Relaxed structures: WGeSi

The amount of Sb in WGeSi was varied, by putting it in place of one Ge atom (site 3 of 5) in cells of 45 and 15 atoms. In each cell the atoms and the lattice relaxed.

WGeSi (Cm), relaxed in r2SCAN:
{"group": "Cm", "cell": {"a": 7.986, "b": 4.624, "c": 12.23, "beta": 109.04}, "sites": [["Ge", "2a", 0.0346, 0.5, 0.3998], ["Ge", "2a", 0.0656, 0, 0.8007], ["Ge", "2a", 0.1359, 0, 0.5997], ["Ge", "2a", 0.3354, 0, 0.0024], ["Ge", "2a", 0.3635, 0.5, 0.397], ["Si", "2a", 0.1636, 0.5, 0], ["Si", "2a", 0.2377, 0.5, 0.8007], ["Si", "2a", 0.2609, 0, 0.1997], ["Si", "2a", 0.436, 0.5, 0.197], ["Si", "2a", 0.4635, 0, 0.6029], ["W", "2a", 0.1011, 0.5, 0.1979], ["W", "2a", 0.2004, 0, 0.3978], ["W", "2a", 0.2985, 0.5, 0.6017], ["W", "2a", 0.405, 0, 0.8011], ["W", "2a", 0.4983, 0.5, 0.0014]]}

WGeSi (Cm), relaxed in PBE:
{"group": "Cm", "cell": {"a": 8.07, "b": 4.65, "c": 12.305, "beta": 109.13}, "sites": [["Ge", "2a", 0.0344, 0.5, 0.3998], ["Ge", "2a", 0.0663, 0, 0.8008], ["Ge", "2a", 0.1353, 0, 0.5997], ["Ge", "2a", 0.3348, 0, 0.0025], ["Ge", "2a", 0.3638, 0.5, 0.3969], ["Si", "2a", 0.1636, 0.5, 0.9999], ["Si", "2a", 0.2378, 0.5, 0.8008], ["Si", "2a", 0.2612, 0, 0.1997], ["Si", "2a", 0.4357, 0.5, 0.1969], ["Si", "2a", 0.4636, 0, 0.6031], ["W", "2a", 0.1013, 0.5, 0.1976], ["W", "2a", 0.2005, 0, 0.3975], ["W", "2a", 0.2982, 0.5, 0.602], ["W", "2a", 0.4057, 0, 0.8013], ["W", "2a", 0.4979, 0.5, 0.0015]]}

Sb substituting for Ge (site 3 of 5) in WGeSi (Cm), 6.67% Sb, relaxed in r2SCAN:
45
Lattice="-4.0121 -6.9639 -0.0005 -4.0121 6.9639 -0.0005 4.0108 0 -11.599" pbc="T T T"
Si -1.312 -4.639 -11.595
Si -1.319 0 -11.585
Si -1.312 4.639 -11.595
W -0.041 -4.642 -9.294
Ge -1.325 -2.324 -9.293
Si 1.3 -2.322 -9.293
Si -2.713 0 -9.293
W -0.036 0 -9.305
Ge 2.679 0 -9.302
Ge -1.325 2.324 -9.293
Si 1.3 2.322 -9.293
W -0.041 4.642 -9.294
Si -1.276 0 -7.065
Si -1.307 -4.643 -7.008
Ge -2.702 -2.331 -6.972
W 0.017 -2.32 -6.985
W -4.008 0 -7.016
Ge 1.317 0 -6.966
Ge -2.702 2.331 -6.972
W 0.017 2.32 -6.985
Si -1.307 4.643 -7.008
Ge -2.686 -4.644 -4.639
Ge -1.297 -2.373 -4.607
W -4.039 -2.338 -4.61
Ge -5.385 0 -4.597
Sb -2.662 0 -4.636
W 0.022 0 -4.603
W -4.039 2.338 -4.61
Ge -1.297 2.373 -4.607
Ge -2.686 4.644 -4.639
W -4.033 -4.642 -2.29
Si -5.308 -2.323 -2.305
Si -2.712 -2.332 -2.27
Si -6.715 0 -2.271
W -4.052 0 -2.268
Si -1.25 0 -2.252
Si -5.308 2.323 -2.305
Si -2.712 2.332 -2.27
W -4.033 4.642 -2.29
Ge -2.685 -4.641 -0.024
W -3.993 -2.321 -0.017
W -8 0 -0.008
Ge -2.687 0 -0.026
W -3.993 2.321 -0.017
Ge -2.685 4.641 -0.024

Sb substituting for Ge (site 3 of 5) in WGeSi (Cm), 6.67% Sb, relaxed in PBE:
45
Lattice="-4.0564 -7.0031 -0.0005 -4.0564 7.0031 -0.0005 4.055 0 -11.6624" pbc="T T T"
Si -1.327 -4.665 -11.658
Si -1.327 4.665 -11.658
Si -1.334 0 -11.647
W -0.041 0 -9.356
Ge 2.702 0 -9.354
W -0.047 -4.668 -9.345
Ge -1.346 -2.337 -9.344
Si 1.314 -2.335 -9.344
Si -2.744 0 -9.344
Ge -1.346 2.337 -9.344
Si 1.314 2.335 -9.344
W -0.047 4.668 -9.345
W -4.051 0 -7.057
Si -1.29 0 -7.104
Si -1.322 -4.67 -7.047
Ge -2.727 -2.343 -7.009
W 0.019 -2.332 -7.025
Ge 1.335 0 -7.003
Ge -2.727 2.343 -7.009
W 0.019 2.332 -7.025
Si -1.322 4.67 -7.047
Ge -2.714 -4.67 -4.664
Sb -2.691 0 -4.66
Ge -2.714 4.67 -4.664
W -4.084 -2.352 -4.633
Ge -1.312 -2.386 -4.632
Ge -5.445 0 -4.622
W 0.022 0 -4.626
W -4.084 2.352 -4.633
Ge -1.312 2.386 -4.632
W -4.081 -4.668 -2.301
Si -5.368 -2.336 -2.319
Si -2.738 -2.345 -2.283
Si -6.786 0 -2.283
W -4.102 0 -2.278
Si -1.263 0 -2.265
Si -5.368 2.336 -2.319
Si -2.738 2.345 -2.283
W -4.081 4.668 -2.301
Ge -2.71 -4.667 -0.025
W -4.033 -2.334 -0.019
W -8.085 0 -0.01
Ge -2.712 0 -0.028
W -4.033 2.334 -0.019
Ge -2.71 4.667 -0.025

Sb substituting for Ge (site 3 of 5) in WGeSi (Cm), 20% Sb, relaxed in r2SCAN:
15
Lattice="0 -4.6777 0 -4.0581 2.3388 -0.0014 -0.0041 2.3388 -11.6655" pbc="T T T"
Si -1.335 0 -11.644
Si -2.754 0 -9.356
W -0.045 0 -9.358
Ge -1.351 2.339 -9.364
W -0.005 -2.339 -7.067
Si -1.308 0 -7.13
Ge -2.735 2.339 -7.038
Sb -2.693 0 -4.666
Ge -1.332 -2.339 -4.626
W -0.008 0 -4.617
Si -2.736 -2.339 -2.255
W -0.046 -2.339 -2.271
Si -1.272 0 -2.246
W -4.035 -2.339 -0.01
Ge -2.722 0 -0.019

Sb substituting for Ge (site 3 of 5) in WGeSi (Cm), 20% Sb, relaxed in PBE:
15
Lattice="0 -4.7044 0 -4.1014 2.3522 -0.0016 -0.0046 2.3522 -11.7293" pbc="T T T"
Si -1.35 0 -11.706
Si -2.786 0 -9.408
W -0.051 0 -9.41
Ge -1.371 2.352 -9.416
Si -1.32 0 -7.17
W -0.005 -2.352 -7.107
Ge -2.762 2.352 -7.074
Ge -1.345 -2.352 -4.652
Sb -2.721 0 -4.69
W -0.009 0 -4.639
Si -2.762 -2.352 -2.268
W -0.052 -2.352 -2.281
Si -1.285 0 -2.259
W -4.074 -2.352 -0.012
Ge -2.747 0 -0.022
